Relaxed structures: Ba3HfTi2O9

In Ba3HfTi2O9, every Ti atom was replaced by Zr or Sn. Each began in the structure of Ba3HfTi2O9, and the atoms and the lattice relaxed within its symmetry.

Ba3HfSn2O9 (Pmmm), held on the lattice of Ba3HfTi2O9, relaxed in PBE (VASP):
{"group": "Pmmm", "cell": {"a": 4.086, "b": 4.183, "c": 12.131}, "sites": [["Ba", "1h", 0.5, 0.5, 0.5], ["Ba", "2t", 0.5, 0.5, 0.168], ["Hf", "1a", 0, 0, 0], ["O", "1b", 0.5, 0, 0], ["O", "1c", 0, 0, 0.5], ["O", "1e", 0, 0.5, 0], ["O", "2q", 0, 0, 0.1674], ["O", "2r", 0, 0.5, 0.3333], ["O", "2s", 0.5, 0, 0.3333], ["Sn", "2q", 0, 0, 0.3336]]}
